Relaxed structures from a DFT study of Sn on Si's site in HfSiO4 (I41/amd)

They can include metastable forms and reference structures, such as a clean host or a free molecule. Learned potentials proposed many of the starting structures, and made any amorphous part.

A periodic cell (Hf16O64Si15Sn), relaxed in r2SCAN:
96
Lattice="6.5812 -6.5812 5.9708 6.5812 6.5812 5.9708 -6.5812 -6.5812 5.9708" pbc="T T T"
O -1.212 -1.601 2.649
O 1.212 -1.6 2.648
Si 0 -1.634 3.73
Hf 3.339 1.645 3.796
O 3.291 -2.857 4.148
O 3.313 -0.426 4.152
O 0 -2.863 4.796
O 0.003 -0.433 4.832
Hf 0.001 -4.936 5.225
Si 3.295 -1.642 5.225
O -4.504 -4.935 5.619
O 4.502 -4.939 5.616
O -2.074 -4.937 5.653
O 2.073 -4.935 5.655
O 4.532 1.644 5.664
O 2.092 1.644 5.758
O 2.08 -1.646 6.301
O 4.511 -1.622 6.297
Si -3.302 -4.936 6.719
Si 3.303 -4.937 6.719
Hf 0.001 -1.66 6.699
Hf 6.581 -1.6 6.655
Hf 6.581 4.889 6.654
Si 3.332 1.644 6.77
O 6.583 -6.256 6.858
O 6.575 -3.616 6.859
O 0 -6.147 7.112
O 0 -3.726 7.112
O 6.585 0.436 7.145
O 6.581 2.854 7.145
O 3.334 -6.15 7.8
O -3.337 -6.148 7.801
O -3.333 -3.724 7.801
O 3.338 -3.725 7.801
O 3.346 0.422 7.834
O 3.348 2.867 7.835
Hf -3.298 -8.219 8.211
Hf 3.299 -8.219 8.209
Si 0.001 -4.936 8.194
Sn 6.585 -4.937 8.21
Hf 3.299 -1.654 8.209
Si 6.582 1.645 8.226
O -1.222 -8.171 8.586
O 1.223 -8.17 8.586
O -1.222 -1.701 8.586
O 1.223 -1.702 8.586
O 5.369 -1.685 8.62
O 7.794 -1.696 8.619
O -1.208 -4.937 9.275
O 1.211 -4.936 9.275
O 5.371 1.643 9.309
O 7.792 1.647 9.309
O 5.263 -4.943 9.561
O 7.903 -4.929 9.562
Si 0 -8.186 9.651
Si 0 -1.686 9.65
Si 6.581 -1.658 9.701
Hf 3.305 1.645 9.72
Hf 9.858 1.645 9.722
Hf 3.247 -4.936 9.764
O 3.29 -9.438 10.119
O 3.268 -7.008 10.123
O 3.271 -2.864 10.122
O 9.898 -2.866 10.123
O 3.288 -0.434 10.12
O 9.869 -0.435 10.119
O 0.001 -9.426 10.662
O 0.001 -0.447 10.662
O 0 -6.987 10.758
O 0 -2.886 10.757
O 6.576 -2.858 10.803
O 6.585 -0.428 10.767
Hf -0.001 -11.518 11.083
Si 3.287 -8.223 11.196
Hf 0 -4.936 11.195
Si 3.287 -1.649 11.196
Si 9.876 -1.65 11.195
Hf 6.582 -4.936 11.308
O 2.052 -4.935 11.633
O 4.49 -4.935 11.728
O 2.072 -8.206 12.269
O 4.502 -8.226 12.271
O 2.072 -1.671 12.268
O 11.092 -1.667 12.268
O 4.502 -1.644 12.272
O 8.661 -1.649 12.271
Si 3.25 -4.936 12.74
Hf 6.582 -1.631 12.67
O 6.582 -6.168 13.129
O 6.582 -3.704 13.13
O 3.234 -6.159 13.804
O 3.235 -3.714 13.806
Hf 3.283 -8.236 14.182
Si 6.582 -4.936 14.181
O 5.349 -4.937 15.231
O 7.814 -4.936 15.233

A periodic cell (Hf16O64Si15Sn, charge +2), relaxed in r2SCAN:
96
Lattice="6.5812 -6.5812 5.9708 6.5812 6.5812 5.9708 -6.5812 -6.5812 5.9708" pbc="T T T"
O -1.244 -1.731 2.691
O 1.189 -1.604 2.665
Si -0.021 -1.652 3.761
Hf 3.464 1.582 3.883
O 3.268 -2.889 4.123
O 3.299 -0.467 4.159
O -0.002 -2.887 4.819
O -0.028 -0.47 4.878
Hf 0.009 -4.939 5.221
Si 3.24 -1.682 5.218
O 4.438 -5.005 5.542
O -2.211 -4.928 5.602
O 2.041 -4.933 5.626
O 4.618 1.621 5.693
O 2.169 1.615 5.777
O -4.835 -5.015 6.128
O 2.046 -1.688 6.325
O 4.458 -1.584 6.273
Hf 6.495 -1.498 6.56
Si 3.274 -4.955 6.683
Hf -0.012 -1.653 6.748
Si -3.31 -5.018 6.767
O 6.199 -3.502 6.806
Si 3.406 1.63 6.779
Hf 6.54 4.932 6.804
O -0.02 -6.135 7.088
O -0.015 -3.713 7.121
O 6.669 0.479 7.124
O 6.614 2.9 7.133
O 6.148 -5.952 7.715
O 3.242 -6.172 7.76
O -3.469 -3.768 7.84
O 3.331 -3.739 7.764
O 3.373 0.42 7.85
O 3.391 2.855 7.834
O -3.166 -6.185 7.859
Sn 7.396 -4.278 8.035
Hf -3.292 -8.254 8.197
Hf 3.274 -8.231 8.202
Si 0.047 -4.93 8.184
Hf 3.268 -1.662 8.216
Si 6.617 1.68 8.208
O -1.223 -8.174 8.546
O 1.215 -8.134 8.546
O 7.734 -2.014 8.591
O 5.334 -1.549 8.588
O -1.219 -1.584 8.667
O 1.199 -1.584 8.673
O 5.513 -5.267 8.934
O -1.135 -4.879 9.294
O 1.278 -4.921 9.252
O 5.404 1.641 9.293
O 7.818 1.662 9.283
Si -0.003 -8.125 9.601
O 8.02 -5.077 9.611
Hf 3.333 -4.978 9.614
Hf 3.354 1.635 9.648
Si 6.511 -1.706 9.68
Hf 9.854 1.632 9.65
Si -0.006 -1.551 9.773
O 3.195 -9.491 10.149
O 3.298 -7.044 10.102
O 3.299 -2.866 10.082
O 9.956 -2.889 10.125
O 9.79 -0.462 10.069
O 3.218 -0.402 10.158
O 0.002 -9.361 10.618
O -0.012 -6.926 10.711
O 6.47 -2.971 10.698
O 6.629 -0.48 10.737
O 0.008 -2.798 10.818
O -0.038 -0.354 10.919
Hf -0.149 -11.375 11.082
Si 3.257 -8.254 11.201
Hf 0.108 -4.852 11.173
Si 3.256 -1.659 11.19
Si 9.869 -1.665 11.185
Hf 6.71 -5.007 11.262
O 4.583 -4.97 11.489
O 2.145 -4.93 11.558
O 4.497 -1.663 12.236
O 8.641 -1.714 12.239
O 4.473 -8.293 12.303
O 2.037 -8.212 12.28
O 2.053 -1.635 12.303
O 11.074 -1.612 12.288
Si 3.381 -4.948 12.615
Hf 6.568 -1.648 12.643
O 6.634 -6.147 13.13
O 6.649 -3.714 13.097
O 3.329 -6.164 13.715
O 3.351 -3.742 13.713
Hf 3.323 -8.21 14.186
Si 6.646 -4.914 14.186
O 5.378 -4.914 15.209
O 7.826 -4.921 15.321

A periodic cell (Hf16O64Si15Sn, charge -2), relaxed in r2SCAN:
96
Lattice="6.5812 -6.5812 5.9708 6.5812 6.5812 5.9708 -6.5812 -6.5812 5.9708" pbc="T T T"
O -1.196 -1.598 2.646
O 1.241 -1.624 2.699
Si -0.001 -1.642 3.745
O 1.359 1.177 3.676
Hf 3.295 1.594 3.824
O 3.393 -0.482 4.127
O 3.329 -2.905 4.2
O -0.008 -2.899 4.788
O -0.112 -0.515 4.907
Hf -0.025 -4.953 5.227
Si 3.296 -1.652 5.235
O 4.373 -5.215 5.515
O -4.528 -4.877 5.644
O -2.098 -4.93 5.65
O 2.017 -4.946 5.664
O 4.526 1.643 5.673
O 2.097 1.694 5.796
O 2.051 -1.645 6.281
O 4.464 -1.465 6.33
O 5.805 -3.595 6.553
Hf 6.551 -1.698 6.64
Si 3.287 -4.968 6.698
Si -3.316 -4.941 6.735
Hf -0.021 -1.674 6.722
Hf 6.598 5.072 6.715
Si 3.342 1.66 6.79
O 6.619 -6.099 6.989
O -0.023 -6.155 7.121
O -0.02 -3.734 7.134
O 6.548 0.45 7.11
O 6.589 2.894 7.154
O 3.301 -3.715 7.741
O -3.285 -6.183 7.775
O 3.314 -6.144 7.821
O -3.271 -3.75 7.847
O 3.367 2.887 7.847
O 3.316 0.443 7.862
Hf -3.277 -8.227 8.221
Hf 3.324 -8.201 8.212
Si 0.012 -4.95 8.219
Sn 6.889 -4.389 8.174
Hf 3.304 -1.647 8.205
Si 6.564 1.654 8.201
O 1.253 -8.107 8.548
O -1.188 -8.223 8.595
O -1.22 -1.685 8.62
O 1.222 -1.674 8.606
O 5.365 -1.669 8.633
O 7.822 -1.448 8.626
O -1.192 -4.964 9.308
O 1.242 -4.937 9.275
O 5.356 1.636 9.301
O 7.776 1.621 9.296
O 5.359 -4.927 9.444
Si 0.058 -8.176 9.639
Hf 3.38 -4.937 9.722
Si 0.006 -1.677 9.686
Si 6.608 -1.652 9.683
Hf 9.834 1.599 9.704
Hf 3.273 1.654 9.738
O 3.303 -9.428 10.112
O 3.29 -7.008 10.148
O 3.282 -2.859 10.107
O 9.852 -2.894 10.135
O 9.859 -0.485 10.074
O 3.285 -0.429 10.142
O 0.222 -9.424 10.61
O -0.008 -0.444 10.72
O 0.003 -7.003 10.767
O 0.014 -2.874 10.776
O 6.668 -2.866 10.778
O 6.547 -0.446 10.79
Hf -0.106 -11.502 11.149
Si 3.282 -8.235 11.208
Hf 6.605 -5.013 11.212
Hf 0.025 -4.919 11.207
Si 3.291 -1.658 11.2
Si 9.885 -1.662 11.19
O 2.077 -4.933 11.624
O 4.511 -4.926 11.684
O 2.067 -8.254 12.285
O 4.482 -8.269 12.302
O 2.083 -1.657 12.284
O 4.514 -1.687 12.269
O 11.102 -1.651 12.264
O 8.68 -1.629 12.27
Si 3.277 -4.932 12.714
Hf 6.598 -1.652 12.659
O 6.568 -6.174 13.129
O 6.597 -3.705 13.118
O 3.285 -6.16 13.775
O 3.251 -3.719 13.797
Hf 3.271 -8.246 14.184
Si 6.588 -4.932 14.173
O 7.814 -4.962 15.227
O 5.346 -4.914 15.226

A periodic cell (Hf16O64Si15Sn, charge -1, atomic moments summing to 0.8 μB), relaxed in r2SCAN:
96
Lattice="6.5812 -6.5812 5.9708 6.5812 6.5812 5.9708 -6.5812 -6.5812 5.9708" pbc="T T T"
O 1.191 -1.619 2.61
O -1.236 -1.646 2.666
Si -0.005 -1.624 3.718
Hf 3.341 1.674 3.835
O 3.255 -2.831 4.121
O 3.281 -0.411 4.158
O 0.008 -2.845 4.798
O 0.049 -0.408 4.803
Hf -0.012 -4.924 5.224
Si 3.288 -1.636 5.221
O 4.43 -4.839 5.549
O -4.531 -4.987 5.65
O -2.092 -4.937 5.651
O 2.043 -4.928 5.659
O 4.542 1.644 5.674
O 2.103 1.572 5.81
O 2.087 -1.646 6.306
O 4.511 -1.642 6.285
Hf 6.551 4.888 6.616
O 6.138 -6.316 6.739
Si -3.312 -4.935 6.734
Si 3.293 -4.927 6.707
Hf 6.583 -1.709 6.697
Hf 0.009 -1.64 6.69
Si 3.352 1.624 6.793
O 6.56 -3.706 6.947
O -0.01 -6.138 7.121
O -0.005 -3.719 7.113
O 6.59 0.401 7.149
O 6.574 2.832 7.129
O 3.326 -6.162 7.764
O -3.299 -6.133 7.838
O -3.298 -3.704 7.787
O 3.326 -3.729 7.802
O 3.385 0.406 7.856
O 3.334 2.851 7.851
Hf -3.309 -8.211 8.207
Hf 3.294 -8.229 8.206
Sn 6.892 -5.218 8.207
Si 0.024 -4.926 8.207
Hf 3.312 -1.667 8.213
Si 6.572 1.624 8.214
O -1.23 -8.185 8.612
O 1.215 -8.187 8.595
O -1.208 -1.691 8.567
O 1.239 -1.732 8.568
O 5.372 -1.673 8.616
O 7.806 -1.684 8.659
O -1.183 -4.928 9.294
O 1.248 -4.945 9.27
O 5.364 1.653 9.307
O 7.785 1.654 9.299
O 5.363 -4.934 9.465
Si 0.017 -1.705 9.629
Si 0 -8.204 9.672
Hf 3.364 -4.938 9.723
O 7.964 -4.48 9.699
Si 6.569 -1.647 9.713
Hf 3.286 1.635 9.734
Hf 9.843 1.662 9.703
O 3.263 -9.448 10.135
O 3.278 -7.013 10.11
O 3.29 -2.867 10.132
O 9.979 -2.832 10.111
O 3.291 -0.441 10.119
O 9.876 -0.412 10.136
O 0.053 -0.455 10.614
O -0.002 -9.44 10.698
O 0.001 -2.895 10.745
O 0.007 -7.01 10.774
O 6.574 -0.397 10.762
O 6.47 -2.786 10.869
Hf -0.066 -11.533 11.128
Si 3.282 -8.22 11.195
Hf 0.036 -4.965 11.196
Si 3.28 -1.646 11.2
Si 9.868 -1.643 11.196
Hf 6.597 -4.871 11.261
O 2.075 -4.944 11.617
O 4.505 -4.931 11.689
O 2.076 -8.213 12.281
O 4.511 -8.207 12.253
O 8.636 -1.654 12.253
O 11.057 -1.743 12.283
O 2.053 -1.638 12.261
O 4.475 -1.613 12.3
Si 3.269 -4.936 12.717
Hf 6.561 -1.618 12.682
O 6.576 -6.164 13.122
O 6.582 -3.7 13.135
O 3.257 -6.154 13.791
O 3.248 -3.708 13.778
Hf 3.29 -8.232 14.185
Si 6.585 -4.94 14.181
O 5.344 -4.931 15.226
O 7.81 -4.937 15.24

A periodic cell (Hf16O64Si15Sn, charge -1, atomic moments summing to 0.8 μB), relaxed in r2SCAN:
96
Lattice="6.5812 -6.5812 5.9708 6.5812 6.5812 5.9708 -6.5812 -6.5812 5.9708" pbc="T T T"
O 1.224 -1.65 2.66
O -1.203 -1.56 2.652
Si 0.012 -1.635 3.734
Hf 3.181 1.643 3.736
O 3.312 -2.855 4.162
O 3.289 -0.426 4.152
O -0.006 -2.875 4.793
O 0.038 -0.464 4.86
Hf 0.022 -4.94 5.233
Si 3.302 -1.64 5.229
O -4.425 -4.954 5.538
O 4.541 -4.932 5.628
O 4.504 1.645 5.646
O -2.039 -4.941 5.662
O 2.111 -4.938 5.663
O 2.079 1.642 5.702
O 2.09 -1.653 6.31
O 4.52 -1.644 6.303
Hf 6.609 -1.627 6.644
Si -3.294 -4.939 6.705
Si 3.345 -4.936 6.744
Hf 0.007 -1.659 6.701
Si 3.309 1.643 6.741
Hf 6.603 4.929 6.658
O 6.917 -3.578 6.822
O 6.835 -6.269 6.863
O 0 -6.15 7.116
O 0.001 -3.729 7.119
O 6.577 0.436 7.146
O 6.574 2.86 7.149
O -3.34 -6.155 7.781
O 3.285 -6.157 7.818
O -3.335 -3.719 7.776
O 3.273 -3.723 7.828
O 3.327 0.42 7.811
O 3.326 2.864 7.812
Sn 6.217 -4.883 8.122
Hf -3.307 -8.22 8.212
Hf 3.298 -8.214 8.216
Si -0.05 -4.94 8.204
Hf 3.3 -1.664 8.212
Si 6.592 1.647 8.225
O -1.228 -8.16 8.58
O 1.221 -8.171 8.587
O -1.224 -1.706 8.585
O 1.225 -1.702 8.597
O 5.383 -1.74 8.61
O 7.81 -1.641 8.634
O -1.275 -4.937 9.264
O 1.15 -4.942 9.299
O 5.376 1.641 9.303
O 7.792 1.642 9.325
O 7.751 -4.93 9.438
Si -0.008 -8.181 9.644
Si -0.006 -1.688 9.653
Si 6.592 -1.666 9.7
Hf 3.325 1.641 9.705
Hf 9.875 1.646 9.741
O 5.164 -5.043 9.774
Hf 3.185 -4.943 9.81
O 3.315 -9.436 10.112
O 3.243 -7.012 10.127
O 3.27 -2.873 10.13
O 9.873 -2.867 10.118
O 3.321 -0.449 10.105
O 9.896 -0.437 10.134
O -0.021 -9.43 10.638
O -0.014 -0.443 10.657
O -0.011 -6.99 10.756
O -0.011 -2.882 10.761
O 6.586 -2.852 10.813
O 6.574 -0.431 10.764
Hf 0.084 -11.515 11.11
Si 3.302 -8.222 11.195
Hf -0.049 -4.934 11.197
Si 3.302 -1.656 11.194
Si 9.882 -1.655 11.199
Hf 6.558 -4.95 11.281
O 2.034 -4.935 11.654
O 4.5 -4.919 11.877
O 2.095 -8.163 12.265
O 4.516 -8.223 12.268
O 2.088 -1.698 12.261
O 4.509 -1.65 12.273
O 11.096 -1.654 12.277
O 8.666 -1.65 12.273
Hf 6.582 -1.642 12.669
Si 3.214 -4.933 12.789
O 6.61 -6.177 13.139
O 6.611 -3.699 13.137
O 3.193 -6.161 13.845
O 3.184 -3.708 13.847
Hf 3.277 -8.233 14.177
Si 6.582 -4.937 14.179
O 5.355 -4.938 15.232
O 7.823 -4.94 15.227

A periodic cell (Hf16O64Si15Sn, charge -2), relaxed in r2SCAN:
96
Lattice="6.5812 -6.5812 5.9708 6.5812 6.5812 5.9708 -6.5812 -6.5812 5.9708" pbc="T T T"
O -1.204 -1.591 2.682
O 1.24 -1.612 2.716
O 1.351 1.284 3.637
Si 0.003 -1.637 3.765
Hf 3.287 1.584 3.835
O 3.367 -2.896 4.215
O 3.374 -0.478 4.171
O -0.005 -2.885 4.817
O -0.066 -0.5 4.912
Hf -0.009 -4.938 5.253
Si 3.318 -1.659 5.274
O 4.439 -5.112 5.571
O -4.507 -4.919 5.635
O -2.083 -4.921 5.675
O 2.05 -4.944 5.689
O 4.546 1.643 5.687
O 2.116 1.642 5.794
O 6.176 -3.38 6.197
O 2.061 -1.67 6.311
O 4.462 -1.499 6.402
Si -3.314 -4.956 6.743
Si 3.312 -4.968 6.726
Hf -0.013 -1.65 6.738
Hf 6.564 -1.588 6.845
Si 3.356 1.641 6.799
Hf 6.595 5.082 6.754
O 6.598 -6.053 7.002
O -0.02 -6.135 7.104
O 6.568 0.52 7.128
O -0.007 -3.728 7.17
O 6.596 2.942 7.18
O -3.284 -6.19 7.791
O 3.326 -6.156 7.831
O 3.379 -3.724 7.778
O -3.335 -3.763 7.86
O 3.393 0.424 7.867
O 3.334 2.867 7.862
Hf -3.267 -8.232 8.243
Hf 3.304 -8.21 8.233
Si 0.014 -4.967 8.23
Sn 6.774 -4.368 8.19
Hf 3.287 -1.648 8.234
Si 6.583 1.718 8.233
O 1.256 -7.989 8.533
O -1.203 -8.137 8.571
O -1.218 -1.7 8.636
O 1.219 -1.692 8.627
O 5.365 -1.62 8.693
O 7.83 -1.441 8.698
O -1.185 -5.021 9.324
O 1.235 -4.987 9.299
O 7.792 1.649 9.325
O 5.371 1.66 9.325
O 5.329 -4.997 9.495
Si 0.059 -8.304 9.599
Si 0.005 -1.724 9.708
Si 6.608 -1.649 9.747
Hf 3.278 1.625 9.745
Hf 9.87 1.6 9.73
Hf 3.367 -4.963 9.765
O 0.245 -9.836 9.912
O 3.269 -9.444 10.129
O 3.262 -2.878 10.128
O 9.877 -2.895 10.146
O 9.889 -0.476 10.122
O 3.274 -7.026 10.182
O 3.312 -0.451 10.162
O 0.016 -7.247 10.845
O 0.012 -2.944 10.768
O 6.654 -2.87 10.815
O -0.015 -0.525 10.779
O 6.553 -0.436 10.829
Hf -0.034 -11.556 11.06
Si 3.261 -8.256 11.237
Hf 0.025 -4.959 11.205
Hf 6.602 -5.01 11.247
Si 3.288 -1.677 11.221
Si 9.899 -1.673 11.214
O 2.067 -4.946 11.647
O 4.501 -4.932 11.72
O 2.055 -8.284 12.327
O 4.479 -8.281 12.317
O 2.081 -1.661 12.306
O 4.512 -1.713 12.281
O 8.682 -1.653 12.277
O 11.105 -1.668 12.299
Si 3.266 -4.947 12.745
Hf 6.597 -1.64 12.688
O 6.565 -6.165 13.102
O 6.629 -3.718 13.138
O 3.233 -6.184 13.79
O 3.259 -3.733 13.827
Hf 3.29 -8.249 14.21
Si 6.616 -4.938 14.211
O 7.874 -5.279 15.186
O 5.32 -5.119 15.19

A periodic cell (Hf42O168Si41Sn), relaxed in r2SCAN:
252
Lattice="-13.1625 0 5.9708 -6.5812 -13.1625 0 3.2906 3.2906 14.927" pbc="T T T"
O -4.505 -8.197 0.318
Si -3.288 -4.936 0.746
O -6.582 -12.841 0.89
O -6.585 -10.193 0.886
O -9.838 -12.73 1.833
O -3.292 -6.153 1.826
O -3.286 -3.719 1.826
Sn -6.585 -11.516 2.237
Si -6.579 -4.919 2.239
Hf -3.281 -1.64 2.241
O -7.794 -8.261 2.645
O -5.37 -8.262 2.644
O -1.21 -1.612 2.646
O -5.357 -1.637 2.654
O -11.97 -11.517 3.325
O -7.795 -4.929 3.318
O -5.362 -4.926 3.316
O -7.906 -11.519 3.59
Si -6.582 -8.233 3.732
Hf -9.869 -4.94 3.73
Hf -3.29 -4.934 3.729
Si -6.574 -1.642 3.733
Hf -9.926 -11.516 3.807
O -9.863 -7.011 4.148
O -3.3 -7.008 4.144
O -9.857 -2.867 4.137
O -3.28 -2.861 4.146
O -9.9 -9.441 4.161
O -3.318 -0.43 4.16
O -13.167 -9.453 4.812
O -6.585 -9.434 4.838
O -13.161 -7.025 4.809
O -6.581 -7.005 4.8
O -6.577 -2.859 4.81
O -6.582 -0.427 4.815
O 0.002 -0.437 4.838
Hf -13.185 -11.521 5.236
Si -9.877 -8.222 5.234
Hf -13.161 -4.965 5.22
Hf -6.582 -4.933 5.219
Si -9.865 -1.651 5.217
Si -3.293 -1.649 5.232
Hf -6.584 -11.517 5.344
O -17.669 -11.517 5.61
O -15.243 -11.52 5.65
O -11.088 -4.942 5.637
O -8.656 -4.934 5.637
O -4.509 -4.93 5.632
O -2.073 -4.933 5.632
O -11.119 -11.515 5.67
O -8.679 -11.514 5.757
O -15.238 -8.237 6.302
O -11.093 -8.219 6.314
O -8.662 -8.225 6.315
O -4.504 -8.228 6.309
O -11.083 -1.676 6.29
O -4.509 -1.652 6.311
O -8.653 -1.637 6.302
O -2.077 -1.642 6.312
Hf -13.158 -1.7 6.646
Si -16.47 -11.517 6.718
Hf -13.165 -8.238 6.721
Hf -6.585 -8.219 6.719
Si -9.873 -4.934 6.717
Si -3.291 -4.931 6.708
Hf -6.582 -1.646 6.72
Si -9.917 -11.512 6.773
O -13.167 -10.304 7.141
O -13.165 -6.171 7.131
O -6.587 -6.15 7.121
O -13.161 -3.746 7.128
O -6.59 -3.718 7.123
O -6.585 0.426 7.14
O -6.585 -10.292 7.173
O -0.003 0.422 7.173
O -16.494 -10.304 7.803
O -9.918 -10.291 7.842
O -9.874 -6.148 7.799
O -3.29 -6.148 7.784
O -9.875 -3.716 7.796
O -3.292 -3.716 7.789
O -9.914 0.433 7.804
O -3.337 0.428 7.839
Si -13.155 -11.521 8.218
Hf -16.46 -8.231 8.208
Hf -9.877 -8.22 8.221
Hf -3.288 -8.223 8.205
Si -13.163 -4.956 8.21
Si -6.588 -4.935 8.201
Hf -9.876 -1.64 8.209
Hf -3.293 -1.64 8.217
Si 0 1.646 8.242
O -14.385 -8.234 8.624
O -11.951 -8.227 8.63
O -7.801 -8.219 8.626
O -5.366 -8.22 8.622
O -11.949 -1.613 8.615
O -7.802 -1.643 8.622
O -5.37 -1.647 8.624
O -1.215 -1.649 8.623
O -14.366 -11.519 9.298
O -11.946 -11.516 9.306
O -14.379 -4.948 9.287
O -11.947 -4.948 9.289
O -7.802 -4.934 9.284
O -5.369 -4.935 9.272
O -1.221 1.646 9.308
O 1.227 1.646 9.297
O -18.425 -11.514 9.559
Hf -9.875 -11.511 9.727
Si -13.169 -8.23 9.705
Si -6.582 -8.225 9.702
Hf -9.874 -4.932 9.701
Hf -3.291 -4.92 9.675
Si -13.16 -1.639 9.704
Si -6.586 -1.642 9.702
Si 0.003 -1.646 9.701
Hf -16.405 -11.518 9.776
O -16.427 -9.441 10.129
O -9.869 -9.435 10.133
O -9.873 -7.004 10.119
O -3.291 -6.998 10.093
O -9.88 -2.862 10.116
O -3.291 -2.846 10.101
O -9.844 -0.432 10.13
O -3.287 -0.42 10.126
O -13.163 -9.444 10.788
O -6.585 -9.442 10.781
O -13.168 -7.013 10.782
O -6.587 -7.006 10.778
O -13.161 -2.867 10.771
O -6.589 -2.859 10.778
O -6.581 -0.428 10.784
O 0.001 -0.431 10.781
Si -16.451 -8.221 11.198
Si -9.873 -8.216 11.203
Si -3.295 -8.22 11.159
Hf -13.162 -4.939 11.19
Hf -6.584 -4.931 11.184
Si -9.867 -1.65 11.202
Si -3.288 -1.641 11.194
Hf -6.562 1.645 11.205
Hf 0.005 1.643 11.197
O -15.207 -11.521 11.636
O -11.089 -4.936 11.607
O -8.657 -4.934 11.604
O -4.512 -4.884 11.561
O -2.068 -4.885 11.561
O -4.499 1.652 11.619
O -2.068 1.652 11.619
O -17.649 -11.522 11.726
O -4.518 -8.22 12.23
O -15.236 -8.216 12.279
O -11.089 -8.217 12.28
O -8.656 -8.216 12.282
O -8.651 -1.655 12.282
O -11.083 -1.647 12.283
O -4.505 -1.638 12.271
O -2.07 -1.64 12.272
Si -3.29 -4.889 12.629
Hf -13.161 -8.226 12.69
Hf -6.589 -8.224 12.684
Si -9.872 -4.937 12.684
Hf -13.161 -1.651 12.69
Hf -6.578 -1.646 12.688
Hf 0.003 -1.648 12.682
Si -9.826 1.641 12.738
Si -3.281 1.656 12.696
O -13.143 -10.299 13.106
O -6.575 -10.304 13.095
O -13.155 -6.153 13.094
O -6.579 -6.148 13.09
O -13.156 -3.721 13.092
O -6.587 -3.718 13.091
O -6.562 0.427 13.105
O -0.003 0.426 13.096
O -3.29 -6.129 13.644
O -3.289 -3.69 13.736
O -16.401 -10.298 13.8
O -9.866 -10.29 13.773
O -9.871 -6.153 13.766
O -9.868 -3.725 13.766
O -9.819 0.418 13.805
O -3.282 0.438 13.77
Hf -3.295 -8.226 14.06
Hf -9.874 -8.221 14.185
Si -13.156 -4.937 14.172
Si -6.584 -4.932 14.172
Hf -9.865 -1.657 14.188
Hf -3.287 -1.623 14.175
Si -6.562 1.645 14.182
Si 0.001 1.642 14.176
O -14.377 -8.222 14.59
O -11.944 -8.224 14.595
O -7.803 -8.224 14.605
O -5.375 -8.227 14.567
O -11.942 -1.652 14.595
O -7.789 -1.658 14.595
O -5.357 -1.646 14.592
O -1.213 -1.639 14.592
O -14.375 -4.934 15.242
O -5.367 -4.908 15.245
O 1.219 1.615 15.248
O -11.942 -4.936 15.255
O -7.796 -4.946 15.257
O -7.774 1.642 15.262
O -5.348 1.645 15.263
O -1.211 1.656 15.26
Hf -3.291 -4.882 15.597
Si -13.163 -8.226 15.671
Si -6.576 -8.227 15.673
Hf -9.868 -4.941 15.67
Si -6.572 -1.653 15.673
Hf -9.853 1.629 15.674
Hf -3.281 1.655 15.678
O -16.453 -9.449 16.077
O -9.88 -9.439 16.092
O -9.881 -7.01 16.089
O -9.866 -2.878 16.085
O -3.288 -2.837 16.082
O -9.867 -0.452 16.086
O -3.286 -0.412 16.089
O -13.16 -9.444 16.748
O -13.162 -7.008 16.747
O -13.157 -2.863 16.749
O -6.546 -7.015 16.761
O -6.573 -2.869 16.754
O -6.571 -0.436 16.751
Si -9.888 -8.224 17.169
Hf -13.159 -4.934 17.154
Hf -6.575 -4.943 17.167
Si -9.868 -1.664 17.166
Hf -6.568 1.64 17.158
O -11.086 1.592 17.547
O -8.641 1.592 17.544
O -11.085 -4.943 17.576
O -8.651 -4.947 17.578
O -4.498 1.649 17.58
O -15.234 -8.221 18.2
O -11.104 -8.227 18.249
O -11.085 -1.666 18.244
O -8.65 -1.668 18.243
Si -9.864 1.595 18.611
Hf -13.167 -8.227 18.653
Si -9.87 -4.95 18.655
O -13.166 -6.15 19.062
O -13.153 -3.718 19.062
O -6.582 2.857 19.063
O -9.866 2.839 19.62
O -9.865 0.394 19.713
Si -13.159 -4.933 20.143
O -11.944 -1.652 20.563
